Relaxed structures: CoAl

The outermost plane of Al on both faces of a (110) film of CoAl was replaced by B, Ti or Pt. The film has 8 atoms in its cell. They relaxed, at the in-plane lattice that an earlier step gave it.

A (110) film of CoAl, about 8 Å thick, relaxed in PBE (VASP):
8
Lattice="2.851 0 0 0 4.032 0 0 0 19.048" pbc="T T F"
Al 0 2.016 6.406
Co 1.426 0 6.577
Al 0 0 8.517
Co 1.426 2.016 8.526
Co 1.426 0 10.521
Al 0 2.016 10.531
Co 1.426 2.016 12.471
Al 0 0 12.642

A (110) film of CoAl, about 8 Å thick, with B for the outermost Al, spin-polarized, relaxed in PBE (VASP):
8
Lattice="2.851 0 0 0 4.032 0 0 0 19.2333" pbc="T T F"
Co 1.426 0 6.719
B 0 2.016 7.095
Co 1.426 2.016 8.532
Al 0 0 8.607
Al 0 2.016 10.626
Co 1.426 0 10.701
B 0 0 12.138
Co 1.426 2.016 12.514

A (110) film of CoAl, about 8 Å thick, with Ti for the outermost Al, relaxed in PBE (VASP):
8
Lattice="2.851 0 0 0 4.032 0 0 0 19.2333" pbc="T T F"
Ti 0 2.016 6.438
Co 1.426 0 6.661
Co 1.426 2.016 8.543
Al 0 0 8.622
Al 0 2.016 10.611
Co 1.426 0 10.691
Co 1.426 2.016 12.572
Ti 0 0 12.795

A (110) film of CoAl, about 8 Å thick, with Pt for the outermost Al, spin-polarized, relaxed in PBE (VASP):
8
Lattice="2.851 0 0 0 4.032 0 0 0 19.2333" pbc="T T F"
Co 1.426 0 6.071
Pt 0 2.016 6.628
Al 0 0 8.246
Co 1.426 2.016 8.948
Co 1.426 0 10.286
Al 0 2.016 10.987
Pt 0 0 12.606
Co 1.426 2.016 13.162
